Tetragonal Nb2Rh2TlSb from first principles

This crystal was built from Nb2Rh2InSb (I-42d) by replacing In by Tl.

How was it computed?
We optimised the atoms and lattice with plane-wave HSE06 in our DFT code, keeping the symmetry. For comparison we relaxed it with r2SCAN (our DFT code) and the machine-learned potential PET-OMAD-S.

Computing times, on virtual CPUs of a shared AMD EPYC server
Method | k-points | One run
HSE06 (our DFT code) | 5×5×5 | 71 s on 6 CPUs
r2SCAN (our DFT code) | 5×5×5 | 79 s on 1 CPU
MS0 (VASP) | 5×5×5 | not given
MS2 (GPAW) | 5×5×5 | not given
TPSSh (VASP) | 3×3×3 | not given
PET-OMAD-S | n/a | under 1 s on 1 CPU
One run is the wall time to compute the 12-atom cell from scratch, at fixed geometry with those k-points, plus any analysis of its bands, orbitals and charges, which differs between methods.

Spin-orbit coupling is left out of the properties listed below, though the crystal holds Sb and Tl.

What does the calculation predict?
Property | HSE06 | r2SCAN | PET-OMAD-S
Band gap (eV) | 0.96 | 0.56 | n/a
Formation energy (eV/atom) | −0.510 | −0.395 | −0.297
Volume per atom (Å³) | 19.41 | 19.72 | 19.36
Bulk modulus (GPa) | 174 | 166 | 157
Harmonic-mean electron mass (m_e) | n/a | 0.317 | n/a
Harmonic-mean hole mass (m_e) | n/a | 0.29 | n/a

In HSE06 the gap is direct. Local-orbital rev-vdW-DF2 in the program CP2K disagrees on the band gap, giving 0.32 eV.

What is known of its stability?
At 0 K, PBEsol in our DFT code finds no imaginary vibration at the zone centre.

Where are the atoms?
The crystal is tetragonal (I-42d). Its primitive cell in fractional coordinates:
a, b, c = 7.535, 7.535, 7.535 Å; α, β, γ = 131.81°, 131.81°, 70.53°
Nb 0.9974 0.4974 0.5
Nb 0.5026 0.0026 0.5
Nb 0.7526 0.7526 0
Nb 0.2474 0.2474 0
Rh 0.6083 0.625 0.4833
Rh 0.375 0.8583 0.9833
Rh 0.1417 0.125 0.5167
Rh 0.875 0.3917 0.0167
Tl 0.75 0.25 0.5
Tl 0 0 0
Sb 0.25 0.75 0.5
Sb 0.5 0.5 0